ZrSi3C4 (Pmm2)

ZrSi3C4 was modelled from GeSi3C4 (Pmm2; itself made from C by substitution) by replacing Ge by Zr.

How was it computed?
Structure relaxed by rev-vdW-DF2 in the program VASP.

Computing times, on virtual CPUs of a shared server
Method | k-points | One run
rev-vdW-DF2 (VASP) | 12×6×7 | not given
MS2 (GPAW) | 12×6×7 | 7.1 min on 2 CPUs
One run is the wall time to compute the 8-atom cell from scratch, at fixed geometry with those k-points, plus any analysis of its bands, orbitals and charges, which differs between methods.

An atom moved by 0.8 Å as the cell relaxed, so its bonds may not be those that it was built with. A machine-learned potential finds that this structure, once disturbed, distorts and gains at least 375 meV per atom. The density of states is a broadened average over interpolated bands, and can be 20% or more from the value at the Fermi level itself. The formation energy's elemental references include diamond-cubic C.

Where are the atoms?
Orthorhombic, Pmm2 (No. 25), with a = 3.239 Å, b = 5.672 Å, c = 5.947 Å
C 1d (1/2, 1/2, 0.771), 1b (0, 1/2, 0.206), 1a (0, 0, 0.805), 1a (0, 0, 0.042)
Si 1c (1/2, 0, 0.220), 1b (0, 1/2, 0.910), 1c (1/2, 0, 0.633)
Zr 1d (1/2, 1/2, 0.414)

What does the calculation predict?
Property | rev-vdW-DF2
Formation energy (eV/atom) | 0.547
Volume per atom (Å³) | 13.65
Density of states at E_F (states/eV per atom) | 0.17

It has no band gap in rev-vdW-DF2, and the states at the Fermi level are mainly C p, Si p and Zr d. The tight-binding model GFN1-xTB has no result, as it relaxes the crystal to another structure.

What is known of its stability?
In rev-vdW-DF2 it is unstable against its elements.